Relaxed structures: HfZrCoSi2

In HfZrCoSi2, every Zr atom was replaced by Ti, V, Nb or Ta. Each began in the structure of HfZrCoSi2, and the atoms and the lattice relaxed within its symmetry.

HfZrCoSi2 (I-4m2), spin-polarized, relaxed in BEEF-vdW (VASP):
{"group": "I-4m2", "cell": {"a": 3.851, "c": 11.288}, "sites": [["Co", "2c", 0, 0.5, 0.25], ["Hf", "2d", 0, 0.5, 0.75], ["Si", "4e", 0, 0, 0.3985], ["Zr", "2a", 0, 0, 0]]}

HfZrCoSi2 (I-4m2), spin-polarized, relaxed in LDA (our DFT code):
{"group": "I-4m2", "cell": {"a": 3.773, "c": 11.08}, "sites": [["Co", "2c", 0, 0.5, 0.25], ["Hf", "2d", 0, 0.5, 0.75], ["Si", "4e", 0, 0, 0.3976], ["Zr", "2a", 0, 0, 0]]}

HfTiCoSi2 (I-4m2), spin-polarized, unstable to distortion according to a learned potential, relaxed in PBEsol (VASP):
{"group": "I-4m2", "cell": {"a": 3.7, "c": 11.325}, "sites": [["Co", "2c", 0, 0.5, 0.25], ["Hf", "2d", 0, 0.5, 0.75], ["Si", "4e", 0, 0, 0.4011], ["Ti", "2a", 0, 0, 0]]}

HfTiCoSi2 (I-4m2), spin-polarized, unstable to distortion according to a learned potential, relaxed in LDA (our DFT code):
{"group": "I-4m2", "cell": {"a": 3.661, "c": 11.237}, "sites": [["Co", "2c", 0, 0.5, 0.25], ["Hf", "2d", 0, 0.5, 0.75], ["Si", "4e", 0, 0, 0.4011], ["Ti", "2a", 0, 0, 0]]}

HfTiCoSi2 (I-4m2), spin-polarized, unstable to distortion according to a learned potential, relaxed in r2SCAN (our DFT code) (doubtful):
{"group": "I-4m2", "cell": {"a": 3.777, "c": 11.192}, "sites": [["Co", "2c", 0, 0.5, 0.25], ["Hf", "2d", 0, 0.5, 0.75], ["Si", "4e", 0, 0, 0.3999], ["Ti", "2a", 0, 0, 0]]}

HfVCoSi2 (I-4m2), spin-polarized, unstable to distortion according to a learned potential, relaxed in PBEsol (VASP) (doubtful):
{"group": "I-4m2", "cell": {"a": 3.574, "c": 11.812}, "sites": [["Co", "2c", 0, 0.5, 0.25], ["Hf", "2d", 0, 0.5, 0.75], ["Si", "4e", 0, 0, 0.4047], ["V", "2a", 0, 0, 0]]}

HfVCoSi2 (I-4m2), spin-polarized, unstable to distortion according to a learned potential, relaxed in LDA (our DFT code) (doubtful):
{"group": "I-4m2", "cell": {"a": 3.44, "c": 12.182}, "sites": [["Co", "2c", 0, 0.5, 0.25], ["Hf", "2d", 0, 0.5, 0.75], ["Si", "4e", 0, 0, 0.4075], ["V", "2a", 0, 0, 0]]}

HfVCoSi2 (I-4m2), spin-polarized, unstable to distortion according to a learned potential, relaxed in r2SCAN (our DFT code) (doubtful):
{"group": "I-4m2", "cell": {"a": 3.776, "c": 11.305}, "sites": [["Co", "2c", 0, 0.5, 0.25], ["Hf", "2d", 0, 0.5, 0.75], ["Si", "4e", 0, 0, 0.4009], ["V", "2a", 0, 0, 0]]}

HfNbCoSi2 (I-4m2), unstable to distortion according to a learned potential, relaxed in LDA (our DFT code):
{"group": "I-4m2", "cell": {"a": 3.556, "c": 11.819}, "sites": [["Co", "2c", 0, 0.5, 0.25], ["Hf", "2d", 0, 0.5, 0.75], ["Nb", "2a", 0, 0, 0], ["Si", "4e", 0, 0, 0.4035]]}

HfNbCoSi2 (I-4m2), unstable to distortion according to a learned potential, relaxed in r2SCAN (our DFT code):
{"group": "I-4m2", "cell": {"a": 3.633, "c": 11.76}, "sites": [["Co", "2c", 0, 0.5, 0.25], ["Hf", "2d", 0, 0.5, 0.75], ["Nb", "2a", 0, 0, 0], ["Si", "4e", 0, 0, 0.4031]]}

HfTaCoSi2 (I-4m2), spin-polarized, unstable to distortion according to a learned potential, relaxed in BEEF-vdW (VASP):
{"group": "I-4m2", "cell": {"a": 3.684, "c": 11.626}, "sites": [["Co", "2c", 0, 0.5, 0.25], ["Hf", "2d", 0, 0.5, 0.75], ["Si", "4e", 0, 0, 0.4025], ["Ta", "2a", 0, 0, 0]]}

HfTaCoSi2 (I-4m2), spin-polarized, unstable to distortion according to a learned potential, relaxed in LDA (our DFT code) (doubtful):
{"group": "I-4m2", "cell": {"a": 3.556, "c": 11.753}, "sites": [["Co", "2c", 0, 0.5, 0.25], ["Hf", "2d", 0, 0.5, 0.75], ["Si", "4e", 0, 0, 0.4035], ["Ta", "2a", 0, 0, 0]]}

HfTaCoSi2 (I-4m2), spin-polarized, unstable to distortion according to a learned potential, relaxed in r2SCAN (our DFT code) (doubtful):
{"group": "I-4m2", "cell": {"a": 3.676, "c": 11.551}, "sites": [["Co", "2c", 0, 0.5, 0.25], ["Hf", "2d", 0, 0.5, 0.75], ["Si", "4e", 0, 0, 0.402], ["Ta", "2a", 0, 0, 0]]}

HfVCoSi2 (I-4m2), held on the lattice of HfZrCoSi2, spin-polarized, relaxed in PBEsol (VASP):
{"group": "I-4m2", "cell": {"a": 3.803, "c": 11.202}, "sites": [["Co", "2c", 0, 0.5, 0.25], ["Hf", "2d", 0, 0.5, 0.75], ["Si", "4e", 0, 0, 0.3997], ["V", "2a", 0, 0, 0]]}

HfVCoSi2 (I-4m2), held on the lattice of HfZrCoSi2, spin-polarized, relaxed in LDA (our DFT code):
{"group": "I-4m2", "cell": {"a": 3.773, "c": 11.081}, "sites": [["Co", "2c", 0, 0.5, 0.25], ["Hf", "2d", 0, 0.5, 0.75], ["Si", "4e", 0, 0, 0.3994], ["V", "2a", 0, 0, 0]]}

HfVCoSi2 (I-4m2), held on the lattice of HfZrCoSi2, spin-polarized, relaxed in r2SCAN (our DFT code) (doubtful):
{"group": "I-4m2", "cell": {"a": 3.857, "c": 11.203}, "sites": [["Co", "2c", 0, 0.5, 0.25], ["Hf", "2d", 0, 0.5, 0.75], ["Si", "4e", 0, 0, 0.3995], ["V", "2a", 0, 0, 0]]}
